Relaxed structures: MgCdS2

A uniaxial stress strained MgCdS2 along [1-100]. Positive strain is tensile. The atoms and the rest of the lattice relaxed, so that the only stress is the imposed one.

MgCdS2 (P3m1), -1% uniaxial strain along [1-100], relaxed in PBE (VASP):
{"group": "Cm", "cell": {"a": 7.069, "b": 4.141, "c": 6.689, "beta": 90.01}, "sites": [["Cd", "2a", 0.1666, 0.5, 0.9963], ["Mg", "2a", 0.4999, 0.5, 0.5031], ["S", "2a", 0.0023, 0, 0.1341], ["S", "2a", 0.1646, 0.5, 0.6125]]}

MgCdS2 (P3m1), -0.5% uniaxial strain along [1-100], relaxed in PBE (VASP):
{"group": "Cm", "cell": {"a": 7.105, "b": 4.132, "c": 6.681, "beta": 90.01}, "sites": [["Cd", "2a", 0.1666, 0.5, 0.9966], ["Mg", "2a", 0.4999, 0.5, 0.5033], ["S", "2a", 0.0011, 0, 0.1339], ["S", "2a", 0.1657, 0.5, 0.6123]]}

MgCdS2 (P3m1), -0.5% uniaxial strain along [1-100], relaxed in r2SCAN (VASP):
{"group": "Cm", "cell": {"a": 7.054, "b": 4.099, "c": 6.635, "beta": 90.0}, "sites": [["Cd", "2a", 0.1666, 0.5, 0.9965], ["Mg", "2a", 0.4999, 0.5, 0.5031], ["S", "2a", 0.001, 0, 0.1341], ["S", "2a", 0.1658, 0.5, 0.6123]]}

MgCdS2 (P3m1), +0.5% uniaxial strain along [1-100], relaxed in PBE (VASP):
{"group": "Cm", "cell": {"a": 7.176, "b": 4.113, "c": 6.665, "beta": 90.01}, "sites": [["Cd", "2a", 0.3333, 0, 0.9972], ["Mg", "2a", 0.5, 0.5, 0.5038], ["S", "2a", 0.0011, 0, 0.1333], ["S", "2a", 0.3324, 0, 0.6117]]}

MgCdS2 (P3m1), +0.5% uniaxial strain along [1-100], relaxed in r2SCAN (VASP):
{"group": "Cm", "cell": {"a": 7.125, "b": 4.08, "c": 6.618, "beta": 90.0}, "sites": [["Cd", "2a", 0.3332, 0, 0.9972], ["Mg", "2a", 0.5, 0.5, 0.5036], ["S", "2a", 0.0012, 0, 0.1335], ["S", "2a", 0.3322, 0, 0.6118]]}

MgCdS2 (P3m1), +1% uniaxial strain along [1-100], relaxed in PBE (VASP):
{"group": "Cm", "cell": {"a": 7.212, "b": 4.105, "c": 6.657, "beta": 90.01}, "sites": [["Cd", "2a", 0.3332, 0, 0.9975], ["Mg", "2a", 0.4999, 0.5, 0.504], ["S", "2a", 0.0021, 0, 0.133], ["S", "2a", 0.3315, 0, 0.6114]]}

MgCdS2 (P3m1), +1% uniaxial strain along [1-100], relaxed in r2SCAN (VASP):
{"group": "Cm", "cell": {"a": 7.161, "b": 4.071, "c": 6.609, "beta": 90.01}, "sites": [["Cd", "2a", 0.3331, 0, 0.9975], ["Mg", "2a", 0.5, 0.5, 0.5039], ["S", "2a", 0.0023, 0, 0.1332], ["S", "2a", 0.3313, 0, 0.6115]]}

MgCdS2 (P3m1), +1% uniaxial strain along [1-100], other dimensions held, relaxed in PBE (VASP):
{"group": "Cm", "cell": {"a": 7.212, "b": 4.123, "c": 6.674, "beta": 90.0}, "sites": [["Cd", "2a", 0.3332, 0, 0.0024], ["Mg", "2a", 0, 0, 0.4962], ["S", "2a", 0.0014, 0, 0.8671], ["S", "2a", 0.3321, 0, 0.3884]]}

MgCdS2 (P3m1), +1% uniaxial strain along [1-100], other dimensions held, relaxed in r2SCAN (VASP):
{"group": "Cm", "cell": {"a": 7.161, "b": 4.093, "c": 6.626, "beta": 90.0}, "sites": [["Cd", "2a", 0.3332, 0, 0.0024], ["Mg", "2a", 0.5, 0.5, 0.4963], ["S", "2a", 0.0014, 0, 0.867], ["S", "2a", 0.332, 0, 0.3884]]}
